Relaxed structures: Mg3MoO6

In Mg3MoO6, every Mg atom was replaced by Ca or Zn. Each began in the structure of Mg3MoO6, and the atoms and the lattice relaxed within its symmetry.

Mg3MoO6 (R3), relaxed in OFR2 (VASP):
{"group": "R3", "cell": {"a": 5.113, "c": 13.761}, "sites": [["Mg", "3a", 0, 0, 0.0004], ["Mg", "3a", 0, 0, 0.496], ["Mg", "3a", 0, 0, 0.7853], ["Mo", "3a", 0, 0, 0.2926], ["O", "9b", 0.0023, 0.368, 0.5598], ["O", "9b", 0.0071, 0.7111, 0.3878]]}

Ca3MoO6 (R3), relaxed in PBEsol (our DFT code):
{"group": "R3", "cell": {"a": 5.624, "c": 14.34}, "sites": [["Ca", "3a", 0, 0, 0.0085], ["Ca", "3a", 0, 0, 0.5084], ["Ca", "3a", 0, 0, 0.7842], ["Mo", "3a", 0, 0, 0.2929], ["O", "9b", 0.0261, 0.7451, 0.3811], ["O", "9b", 0.0762, 0.354, 0.8932]]}

Zn3MoO6 (R3), relaxed in PBEsol (our DFT code):
{"group": "R3", "cell": {"a": 5.174, "c": 13.847}, "sites": [["Mo", "3a", 0, 0, 0.2836], ["O", "9b", 0.0118, 0.7155, 0.3863], ["O", "9b", 0.0327, 0.3455, 0.8895], ["Zn", "3a", 0, 0, 0.0332], ["Zn", "3a", 0, 0, 0.495], ["Zn", "3a", 0, 0, 0.778]]}

Zn3MoO6 (R3), relaxed in OFR2 (VASP):
{"group": "R3", "cell": {"a": 5.186, "c": 13.867}, "sites": [["Mo", "3a", 0, 0, 0.7165], ["O", "9b", 0.0114, 0.3656, 0.4438], ["O", "9b", 0.0491, 0.6781, 0.2802], ["Zn", "3a", 0, 0, 0.223], ["Zn", "3a", 0, 0, 0.5046], ["Zn", "3a", 0, 0, 0.9669]]}
